Relaxed structures: LiAlO2

One point defect at a time was put into LiAlO2: O vacancy; Al vacancy. The perfect cell has 40 atoms. Its lattice was held, and the atoms relaxed.

LiAlO2 (I41/amd), relaxed in MS-B86bl (VASP):
{"group": "I4_1/amd", "origin": 2, "cell": {"a": 3.898, "c": 8.406}, "sites": [["Al", "4b", 0, 0.25, 0.375], ["Li", "4a", 0, 0.25, 0.875], ["O", "8e", 0, 0.25, 0.15]]}

A neutral O vacancy in LiAlO2 (I41/amd), 40-atom cell, relaxed in r2SCAN (VASP):
39
Lattice="1.931 5.793 -4.1418 5.793 -1.931 -4.1418 -1.931 -5.793 -4.1418" pbc="T T T"
Li 3.863 -1.929 -10.425
Al 5.798 -0.009 -10.364
O 5.794 -0.005 -8.482
O 1.955 -0.003 -8.448
Al 3.867 -3.852 -8.279
Li 1.934 -1.935 -8.287
Al 3.883 -0.005 -8.276
Li 5.789 1.929 -8.288
O 3.864 -5.779 -8.097
O 3.873 -1.932 -8.07
O 3.862 1.931 -8.082
O -0.005 -3.862 -6.396
O 3.867 -3.862 -6.396
O 0 0 -6.431
O 3.875 -0.001 -6.393
O 3.849 3.863 -6.393
Li 1.93 -0.002 -6.284
Li 1.931 -3.862 -6.212
Al -0.005 -1.922 -6.222
Al 3.85 -1.931 -6.188
Li 5.795 -0.004 -6.172
Al 3.862 1.931 -6.205
O 1.934 -5.796 -6.015
O 1.928 -1.928 -6.015
O 1.932 1.923 -6.017
O 5.792 1.939 -6.017
O -0.001 -1.926 -4.34
O 3.838 -1.928 -4.306
O 3.862 1.931 -4.327
Li 0 0 -4.199
Li 0.004 -3.86 -4.146
Al 1.91 -1.926 -4.134
Li 3.859 0.004 -4.145
Al 1.926 1.921 -4.137
O 1.929 3.848 -3.955
O 1.92 0.001 -3.928
Li -0.002 -1.927 -2.03
Al 1.943 0 -2.046
Al 0 0 -0.061

A neutral O vacancy in LiAlO2 (I41/amd), 40-atom cell, relaxed in PBEsol (Quantum ESPRESSO):
39
Lattice="1.9397 5.8192 -4.165 5.8192 -1.9397 -4.165 -1.9397 -5.8192 -4.165" pbc="T T T"
Li 3.88 -1.939 -10.479
Al 5.824 -0.008 -10.423
O 1.966 -0.002 -8.497
O 5.82 -0.005 -8.533
Al 3.885 -3.868 -8.326
Li 1.941 -1.943 -8.333
Al 3.901 -0.005 -8.322
Li 5.816 1.937 -8.331
O 3.882 -5.804 -8.143
O 3.89 -1.941 -8.116
O 3.879 1.94 -8.126
O 0 0 -6.471
O -0.005 -3.879 -6.435
O 3.885 -3.879 -6.435
O 3.894 -0.002 -6.431
O 3.865 3.881 -6.431
Al -0.004 -1.932 -6.258
Li 1.939 -0.001 -6.314
Li 1.94 -3.879 -6.246
Al 3.867 -1.939 -6.224
Li 5.823 -0.009 -6.195
Al 3.879 1.94 -6.241
O 1.941 1.933 -6.05
O 5.818 1.947 -6.05
O 1.943 -5.822 -6.049
O 1.936 -1.937 -6.049
O -0.001 -1.934 -4.368
O 3.879 1.94 -4.354
O 3.854 -1.937 -4.332
Li 0.003 -3.877 -4.166
Al 1.918 -1.935 -4.157
Li 0 0 -4.223
Li 3.878 0.004 -4.168
Al 1.934 1.928 -4.161
O 1.929 0.001 -3.951
O 1.937 3.864 -3.978
Al 1.952 0 -2.059
Li -0.004 -1.931 -2.03
Al 0 0 -0.062

A neutral Al vacancy in LiAlO2 (I41/amd), 40-atom cell, spin-polarized, relaxed in r2SCAN (VASP):
{"group": "I-4", "cell": {"a": 8.636, "c": 8.284}, "sites": [["Al", "2c", 0, 0.5, 0.25], ["Al", "8g", 0.0935, 0.7053, 0.5019], ["Al", "8g", 0.1039, 0.2018, 0.7579], ["Li", "2b", 0, 0, 0.5], ["Li", "2d", 0, 0.5, 0.75], ["Li", "8g", 0.0976, 0.7076, 0.9953], ["Li", "8g", 0.0993, 0.1985, 0.2133], ["O", "4e", 0, 0, 0.2373], ["O", "4f", 0, 0.5, 0.0213], ["O", "8g", 0.096, 0.7009, 0.2718], ["O", "8g", 0.0969, 0.7036, 0.7333], ["O", "8g", 0.0982, 0.1955, 0.5303], ["O", "8g", 0.1093, 0.2155, 0.9771]]}

A neutral Al vacancy in LiAlO2 (I41/amd), 40-atom cell, spin-polarized, relaxed in PBEsol (Quantum ESPRESSO):
{"group": "I-4", "cell": {"a": 8.675, "c": 8.33}, "sites": [["Al", "2c", 0, 0.5, 0.25], ["Al", "8g", 0.0933, 0.7047, 0.5025], ["Al", "8g", 0.1012, 0.1944, 0.7576], ["Li", "2b", 0, 0, 0.5], ["Li", "2d", 0, 0.5, 0.75], ["Li", "8g", 0.0962, 0.7068, 0.9942], ["Li", "8g", 0.0995, 0.1965, 0.2141], ["O", "4e", 0, 0, 0.245], ["O", "4f", 0, 0.5, 0.0215], ["O", "8g", 0.0954, 0.7005, 0.2721], ["O", "8g", 0.0972, 0.7035, 0.7334], ["O", "8g", 0.0998, 0.1977, 0.5292], ["O", "8g", 0.1105, 0.2152, 0.9764]]}

A neutral Al vacancy in LiAlO2 (I41/amd), 40-atom cell, spin-polarized, relaxed in MS-B86bl (VASP):
{"group": "I-4", "cell": {"a": 8.716, "c": 8.406}, "sites": [["Al", "2c", 0, 0.5, 0.25], ["Al", "8g", 0.0937, 0.7057, 0.502], ["Al", "8g", 0.1042, 0.2025, 0.7575], ["Li", "2b", 0, 0, 0.5], ["Li", "2d", 0, 0.5, 0.75], ["Li", "8g", 0.096, 0.7077, 0.9963], ["Li", "8g", 0.0997, 0.1985, 0.2137], ["O", "4e", 0, 0, 0.2367], ["O", "4f", 0, 0.5, 0.0231], ["O", "8g", 0.096, 0.701, 0.2733], ["O", "8g", 0.0965, 0.7037, 0.7324], ["O", "8g", 0.0978, 0.1955, 0.5317], ["O", "8g", 0.1102, 0.216, 0.9753]]}
